Monoclinic Mn2Te3O8 from first principles

The starting structure is Materials Project mp-18607.

VASP relaxed the atoms and the lattice in PBE+U, with PBE PAW potentials (O, Mn_pv, Te), a 520 eV cutoff, Gaussian smearing of 0.05 eV, U = 3.9 eV on Mn d and 5×5×2 k-points along the computed cell's own vectors. r2SCAN was run once at that geometry, with no U, from the same starting spins. The spins are collinear and spin–orbit coupling is left out, so no moment has an orbital part. An atom's moment is the part within a sphere round it, so the atoms' moments needn't add up to the cell's. In a test, such moments on V to Ni lay typically 0.2 to 0.4 μB from measured ordered moments. In a test, a search of spin orders like the one below ended with antiparallel spins for three in four known antiferromagnets, and with parallel ones for seven in eight ferromagnets.

Computing times, on virtual CPUs of a shared Intel Xeon server
Method | k-points | Work | Runs | Total CPU time
PBE+U (VASP) | 5×5×2 | 1 cell of 26 atoms, relaxed | 6 | 4.3 h
r2SCAN (VASP) | 5×5×2 | 1 cell of 26 atoms, fixed geometry | 1 | 76 min
A total includes any relaxation, mostly from another method's geometry, and further runs for band edges, spin states, other properties or references, whose cells and meshes can differ.

The PBE+U formation energy is against the pure elements, each relaxed by the same method but with no U on Mn. It includes the fitted corrections of Wang et al. (2021) that the Materials Project uses: −0.687 eV for each O and −1.668 eV for each Mn. In a test on known compounds, such values lay typically 0.05 eV per atom from measured enthalpies, and over 0.18 in one case of ten. It doesn't show whether the crystal is stable against other compounds.

Property | Method and value
Net spin moment of the 26-atom cell | PBE+U gives 0.00 μB, r2SCAN gives 0.00 μB
Formation energy | PBE+U gives −1.737 eV/atom
Volume | PBE+U gives 16.56 Å³ per atom

In PBE+U the state given has antiparallel spins that cancel, and a gap at the computed k-points. Its spins started with sizes of 5 μB on Mn. The crystal was first relaxed from a start with parallel spins, and two other patterns of signs were then tried at that geometry. The lower lay 9 meV per atom of Mn below the first state, so it was relaxed in its turn and is the one given. The first had parallel spins, with a net moment of 20.00 μB for this cell. So small a difference leaves the true order open. The relaxation kept the symmetry of the atoms and their starting spins. Any distortions of under 0.02 Å were then averaged out.

The crystal is monoclinic (C2/c). Its 26-atom cell in POSCAR format:
Mn2Te3O8
1.0
6.5516 -2.7519 0.0082
6.5516 2.7519 0.0082
-1.6571 0 11.9405
O Mn Te
16 4 6
Direct
0.8391 0.5542 0.1879
0.4458 0.1609 0.3121
0.1609 0.4458 0.8121
0.5542 0.8391 0.6879
0.2491 0.2761 0.0282
0.7239 0.7509 0.4718
0.7509 0.7239 0.9718
0.2761 0.2491 0.5282
0.999 0.7676 0.358
0.2324 0.001 0.142
0.1513 0.0007 0.8543
0.9993 0.8487 0.6457
0.8487 0.9993 0.1457
0.0007 0.1513 0.3543
0.7676 0.999 0.858
0.001 0.2324 0.642
0.035 0.4249 0.3509
0.5751 0.965 0.1491
0.965 0.5751 0.6491
0.4249 0.035 0.8509
0.9553 0.3231 0.0579
0.6769 0.0447 0.4421
0.0447 0.6769 0.9421
0.3231 0.9553 0.5579
0.1362 0.8638 0.25
0.8638 0.1362 0.75

Spin moments in μB, in the same order of atoms:
PBE+U: 0.00 0.00 0.00 0.00 0.01 −0.01 −0.01 0.01 0.01 −0.01 0.01 −0.01 −0.01 0.01 0.01 −0.01 4.62 −4.62 −4.62 4.62 0.00 0.00 0.00 0.00 0.00 0.00
r2SCAN: 0.00 0.00 0.00 0.00 0.00 0.00 0.00 0.00 0.02 −0.02 0.02 −0.02 −0.02 0.02 0.02 −0.02 4.54 −4.54 −4.54 4.54 0.00 0.00 0.00 0.00 0.00 0.00